Relaxed structures: Ga3AsSb2

Films of Ga3AsSb2 were cut with (010) or (100) faces. Each has the bulk's composition, and bare surfaces. Indices refer to the conventional cell of the ordered crystal (Imm2). On the cubic axes of the simpler crystal in which As and Sb aren't told apart, (010) is of the type {110} and (100) is of the type {110}. The in-plane lattice was held at the bulk's, and all atoms relaxed.

The (010) surface of Ga3AsSb2 (Imm2), 12.9 Å film, relaxed in PBE (GPAW):
12
Lattice="6.0523 0 0 0 4.2949 0 0 0 23.6965" pbc="T T F"
Sb 1.447 0 6.234
Ga 2.732 2.147 7.105
Ga 0.004 0 8.525
As 4.657 2.147 8.659
Sb 1.591 0 10.716
Ga 3.187 2.147 10.712
Ga 0.16 0 12.984
Sb 4.617 2.147 12.98
As 1.631 0 15.038
Ga 3.03 2.147 15.172
Ga 5.758 0 16.592
Sb 4.473 2.147 17.462

The (100) surface of Ga3AsSb2 (Imm2), 8.6 Å film, relaxed in PBE (GPAW):
24
Lattice="6.0523 0 0 0 12.8661 0 0 0 19.4424" pbc="T T F"
Sb 4.557 2.143 6.162
Sb 4.557 10.723 6.162
As 4.598 6.433 6.357
Ga 3.373 4.389 7.01
Ga 3.373 8.477 7.01
Ga 3.224 0 7.054
Ga 5.944 2.056 8.484
Ga 5.944 10.81 8.484
Ga 5.754 6.433 8.589
As 1.352 0 8.701
Sb 1.358 4.309 8.727
Sb 1.358 8.557 8.727
Sb 4.384 2.124 10.715
As 4.378 6.433 10.742
Sb 4.384 10.742 10.715
Ga 2.728 0 10.854
Ga 2.918 4.377 10.958
Ga 2.918 8.489 10.958
Ga 0.347 2.044 12.432
Ga 0.198 6.433 12.388
Ga 0.347 10.822 12.432
As 1.572 0 13.086
Sb 1.531 4.29 13.28
Sb 1.531 8.576 13.28
